Relaxed structures: Ba3As2P

One point defect at a time was put into Ba3As2P: P vacancy; P-on-As antisite; O interstitial. The perfect cell has 36 atoms. Its lattice was held, and the atoms relaxed.

Ba3As2P (P-62m), relaxed in r2SCAN+D4:
{"group": "P-62m", "cell": {"a": 8.623, "c": 6.519}, "sites": [["As", "4h", "1/3", "2/3", 0.3056], ["Ba", "3f", 0, 0.6457, 0], ["Ba", "3g", 0, 0.2986, 0.5], ["P", "2e", 0, 0, 0.1727]]}

A neutral P vacancy in Ba3As2P (P-62m), 36-atom cell, relaxed in r2SCAN:
{"group": "R3m", "cell": {"a": 14.987, "c": 19.618}, "sites": [["As", "18c", 0.0006, 0.3353, 0.2665], ["As", "18c", 0.0022, 0.3345, 0.0655], ["Ba", "9b", 0.0988, 0.1976, 0.6708], ["Ba", "9b", 0.0995, 0.1991, 0.3309], ["Ba", "9b", 0.1032, 0.2064, 0.9998], ["Ba", "9b", 0.2102, 0.4203, 0.4978], ["Ba", "9b", 0.2144, 0.4287, 0.8314], ["Ba", "9b", 0.2159, 0.4317, 0.1673], ["P", "3a", 0, 0, 0.103], ["P", "3a", 0, 0, 0.2185], ["P", "3a", 0, 0, 0.4427], ["P", "3a", 0, 0, 0.5584], ["P", "3a", 0, 0, 0.7996]]}

A neutral P vacancy in Ba3As2P (P-62m), 36-atom cell, relaxed in PBEsol:
{"group": "R3m", "cell": {"a": 14.781, "c": 19.293}, "sites": [["As", "18c", 0.001, 0.3358, 0.2658], ["As", "18c", 0.0027, 0.3342, 0.0662], ["Ba", "9b", 0.0985, 0.1969, 0.6715], ["Ba", "9b", 0.0992, 0.1985, 0.3309], ["Ba", "9b", 0.1025, 0.205, 0.9986], ["Ba", "9b", 0.2101, 0.4202, 0.4978], ["Ba", "9b", 0.2145, 0.4291, 0.8314], ["Ba", "9b", 0.216, 0.432, 0.1673], ["P", "3a", 0, 0, 0.1026], ["P", "3a", 0, 0, 0.2192], ["P", "3a", 0, 0, 0.4423], ["P", "3a", 0, 0, 0.5593], ["P", "3a", 0, 0, 0.8003]]}

A neutral P vacancy in Ba3As2P (P-62m), 36-atom cell, relaxed in r2SCAN+D4:
{"group": "R3m", "cell": {"a": 14.935, "c": 19.558}, "sites": [["As", "18c", 0.0008, 0.3355, 0.2664], ["As", "18c", 0.0023, 0.3343, 0.0655], ["Ba", "9b", 0.0986, 0.1972, 0.6711], ["Ba", "9b", 0.0994, 0.1987, 0.3309], ["Ba", "9b", 0.1027, 0.2054, 0.999], ["Ba", "9b", 0.2099, 0.4198, 0.4979], ["Ba", "9b", 0.2143, 0.4286, 0.8314], ["Ba", "9b", 0.2157, 0.4314, 0.1672], ["P", "3a", 0, 0, 0.1029], ["P", "3a", 0, 0, 0.2186], ["P", "3a", 0, 0, 0.4428], ["P", "3a", 0, 0, 0.5587], ["P", "3a", 0, 0, 0.8015]]}

A neutral P-on-As antisite in Ba3As2P (P-62m), 36-atom cell, relaxed in r2SCAN:
{"group": "R3", "cell": {"a": 14.987, "c": 19.618}, "sites": [["As", "3a", 0, 0, 0.0647], ["As", "3a", 0, 0, 0.2683], ["As", "3a", 0, 0, 0.3976], ["As", "3a", 0, 0, 0.729], ["As", "3a", 0, 0, 0.9353], ["As", "9b", 0.0002, 0.3335, 0.2686], ["As", "9b", 0.0003, 0.3334, 0.3981], ["Ba", "9b", 0.0991, 0.8669, 0.6661], ["Ba", "9b", 0.0993, 0.5668, 0.6669], ["Ba", "9b", 0.0996, 0.866, 0.3331], ["Ba", "9b", 0.2126, 0.0963, 0.5012], ["Ba", "9b", 0.2151, 0.0973, 0.8332], ["Ba", "9b", 0.2153, 0.4508, 0.8331], ["P", "3a", 0, 0, 0.6051], ["P", "9b", 0.0001, 0.6674, 0.4424], ["P", "9b", 0.0003, 0.6663, 0.2241]]}

A neutral P-on-As antisite in Ba3As2P (P-62m), 36-atom cell, relaxed in PBEsol:
{"group": "R3", "cell": {"a": 14.781, "c": 19.293}, "sites": [["As", "3a", 0, 0, 0.0656], ["As", "3a", 0, 0, 0.2671], ["As", "3a", 0, 0, 0.398], ["As", "3a", 0, 0, 0.7299], ["As", "3a", 0, 0, 0.9347], ["As", "9b", 0, 0.3337, 0.0656], ["As", "9b", 0.0001, 0.3334, 0.2677], ["Ba", "9b", 0.0989, 0.8665, 0.6661], ["Ba", "9b", 0.0991, 0.567, 0.667], ["Ba", "9b", 0.0994, 0.8656, 0.333], ["Ba", "9b", 0.2123, 0.0963, 0.5013], ["Ba", "9b", 0.2151, 0.0975, 0.8332], ["Ba", "9b", 0.2154, 0.4506, 0.833], ["P", "3a", 0, 0, 0.6045], ["P", "9b", 0.0002, 0.6677, 0.4418], ["P", "9b", 0.0003, 0.6662, 0.2247]]}

A neutral P-on-As antisite in Ba3As2P (P-62m), 36-atom cell, relaxed in r2SCAN+D4:
{"group": "R3", "cell": {"a": 14.935, "c": 19.558}, "sites": [["As", "3a", 0, 0, 0.0643], ["As", "3a", 0, 0, 0.3958], ["As", "3a", 0, 0, 0.6019], ["As", "3a", 0, 0, 0.7314], ["As", "3a", 0, 0, 0.9348], ["As", "9b", 0.0002, 0.3335, 0.9351], ["As", "9b", 0.0003, 0.3333, 0.0649], ["Ba", "9b", 0.099, 0.8666, 0.3327], ["Ba", "9b", 0.0992, 0.5669, 0.3336], ["Ba", "9b", 0.0995, 0.8657, 0.9998], ["Ba", "9b", 0.2125, 0.096, 0.1679], ["Ba", "9b", 0.2149, 0.097, 0.4998], ["Ba", "9b", 0.2152, 0.451, 0.4997], ["P", "3a", 0, 0, 0.2717], ["P", "9b", 0.0001, 0.6674, 0.109], ["P", "9b", 0.0003, 0.6663, 0.8908]]}

A neutral O interstitial in Ba3As2P (P-62m), 36-atom cell, relaxed in r2SCAN:
37
Lattice="8.653 0 6.5394 -4.3265 7.4937 6.5394 -4.3265 -7.4937 6.5394" pbc="T T T"
P -0.168 -0.17 2.111
P -0.091 -0.036 4.303
Ba -1.341 -2.201 6.486
Ba 2.543 0.028 6.485
Ba -1.352 2.277 6.485
As 0.004 -4.929 7.775
As 4.277 -2.463 7.765
As -4.375 -2.401 7.775
As -4.376 2.533 7.765
As 4.273 2.539 7.772
As -0.042 5.031 7.772
O -3.735 -6.349 7.973
P -0.05 0.034 8.623
Ba -2.795 -4.72 9.729
Ba 1.49 -2.619 9.779
Ba -3.118 0.041 9.779
Ba 5.43 0.037 9.783
Ba 1.479 2.683 9.752
Ba -2.788 4.782 9.783
P -0.049 0.036 10.88
As -0.05 -4.972 11.774
As -4.386 -2.469 11.774
As 4.27 -2.462 11.782
As -4.372 2.527 11.782
As 4.274 2.529 11.767
As -0.051 5.026 11.767
Ba -1.344 -2.207 13.038
Ba 2.52 0.047 13.042
Ba -1.324 2.266 13.042
Ba 2.966 5.259 12.998
Ba 3.026 -5.221 13.098
Ba -6.139 0.07 13.098
P -0.049 0.036 15.171
Ba 1.488 -2.597 16.317
Ba -3.098 0.051 16.317
Ba 1.48 2.685 16.327
P -0.045 0.042 17.426

A neutral O interstitial in Ba3As2P (P-62m), 36-atom cell, relaxed in PBEsol:
37
Lattice="8.5336 0 6.4308 -4.2668 7.3903 6.4308 -4.2668 -7.3903 6.4308" pbc="T T T"
P -0.174 -0.182 2.07
P -0.093 -0.041 4.254
Ba -1.322 -2.17 6.382
Ba 2.501 0.026 6.377
Ba -1.332 2.239 6.377
As 0.008 -4.86 7.664
As -4.316 -2.363 7.664
As 4.22 -2.427 7.65
As -4.315 2.501 7.65
As 4.209 2.507 7.657
As -0.037 4.958 7.657
O -3.679 -6.252 7.822
P -0.05 0.032 8.467
Ba -2.76 -4.662 9.577
Ba 1.468 -2.578 9.618
Ba -3.07 0.042 9.618
Ba 5.355 0.037 9.624
Ba 1.457 2.642 9.588
Ba -2.749 4.716 9.624
P -0.047 0.037 10.712
As -0.052 -4.907 11.561
As -4.327 -2.439 11.561
As 4.209 -2.43 11.572
As -4.312 2.489 11.572
As 4.215 2.497 11.554
As -0.048 4.959 11.554
Ba -1.321 -2.17 12.818
Ba 2.48 0.05 12.825
Ba -1.3 2.232 12.825
Ba 2.929 5.192 12.776
Ba 2.977 -5.147 12.88
Ba -6.049 0.064 12.88
P -0.048 0.037 14.908
Ba 1.465 -2.557 16.046
Ba -3.05 0.05 16.046
Ba 1.46 2.648 16.057
P -0.042 0.047 17.149

A neutral O interstitial in Ba3As2P (P-62m), 36-atom cell, relaxed in r2SCAN+D4:
37
Lattice="8.6229 0 6.5194 -4.3115 7.4677 6.5194 -4.3115 -7.4677 6.5194" pbc="T T T"
P -0.168 -0.171 2.104
P -0.09 -0.036 4.294
Ba -1.335 -2.192 6.467
Ba 2.53 0.028 6.465
Ba -1.345 2.265 6.465
As 4.262 -2.454 7.743
As -4.361 2.525 7.743
As 0.004 -4.913 7.754
As -4.361 -2.393 7.754
As 4.257 2.53 7.75
As -0.042 5.012 7.75
O -3.721 -6.325 7.947
P -0.05 0.034 8.594
Ba -2.784 -4.701 9.701
Ba 1.486 -2.613 9.749
Ba -3.11 0.041 9.749
Ba 1.476 2.677 9.722
Ba 5.409 0.037 9.753
Ba -2.777 4.763 9.753
P -0.049 0.036 10.848
As -0.051 -4.955 11.736
As -4.37 -2.462 11.736
As 4.254 -2.453 11.744
As -4.356 2.518 11.744
As 4.259 2.521 11.729
As -0.05 5.009 11.729
Ba -1.337 -2.195 12.998
Ba 2.507 0.047 13.002
Ba -1.317 2.255 13.002
Ba 2.958 5.244 12.957
Ba 3.013 -5.204 13.056
Ba -6.118 0.068 13.056
P -0.049 0.036 15.124
Ba 1.484 -2.591 16.267
Ba -3.091 0.05 16.267
Ba 1.477 2.679 16.278
P -0.045 0.043 17.375
